Crystal record: ErFe4As12 (Im-3)

The starting structure is that of GdFe4P12 (Im-3), with Gd replaced by Er, and P replaced by As.

VASP relaxed the atoms and the lattice in PBE, with PBE PAW potentials (Fe_pv, As, Er_3), a 520 eV cutoff, Gaussian smearing of 0.1 eV and 5×5×5 k-points along the computed cell's own vectors. The spins are collinear and spin–orbit coupling is left out, so no moment has an orbital part. An atom's moment is the part within a sphere round it, so the atoms' moments needn't add up to the cell's. In a test, a search of spin orders like the one below ended with antiparallel spins for three in four known antiferromagnets, and with parallel ones for seven in eight ferromagnets.

Computing times, on virtual CPUs of a shared Intel Xeon server
Method | k-points | Work | Runs | Total CPU time
PBE (VASP) | 5×5×5 | 1 cell of 17 atoms, relaxed | 4 | 88 min
A total includes any relaxation, mostly from another method's geometry, and further runs for band edges, spin states, other properties or references, whose cells and meshes can differ.

The 4f electrons of Er are frozen in the core, as in Er³⁺, so no computed moment includes theirs. By Hund's rules the free ion has 9 μB, from spin and orbit together, and a crystal's field can lower that. The PBE formation energy is against the pure elements, each relaxed by the same method, and has no fitted corrections. In a test on known compounds, such values lay typically 0.05 eV per atom from measured enthalpies, and over 0.18 in one case of ten. It doesn't show whether the crystal is stable against other compounds.

The crystal is cubic, Im-3 (No. 204), with a = 8.329 Å. These and the sites are of the conventional cell, and the computed one has 17 atoms.

Element | Site | Position | Spin moment in PBE, without the 4f electrons of Er (μB)
Fe | 8c | 1/4, 1/4, 1/4 | 0.26
As | 24g | 0, 0.1550, 0.3409 | 0.00
Er | 2a | 0, 0, 0 | −0.06

Net spin moment of the 17-atom cell, without the 4f electrons of Er: PBE gives 0.90 μB
Formation energy: PBE gives −0.345 eV/atom
Volume: PBE gives 16.99 Å³ per atom

In PBE the state given has parallel spins, and no gap or one of under 0.1 eV. Its spins started with sizes of 3 μB on Fe. The crystal was first relaxed from a start with parallel spins, and two other patterns of signs were then tried at that geometry. The first state is the one given. The nearest other had no atom with a moment of 0.1 μB or more, with a net moment of 0.00 μB for this cell, and lay 4 meV per atom of Fe above it. So small a difference leaves the true order open. The relaxation kept the symmetry of the atoms and their starting spins. Any distortions of under 0.02 Å were then averaged out.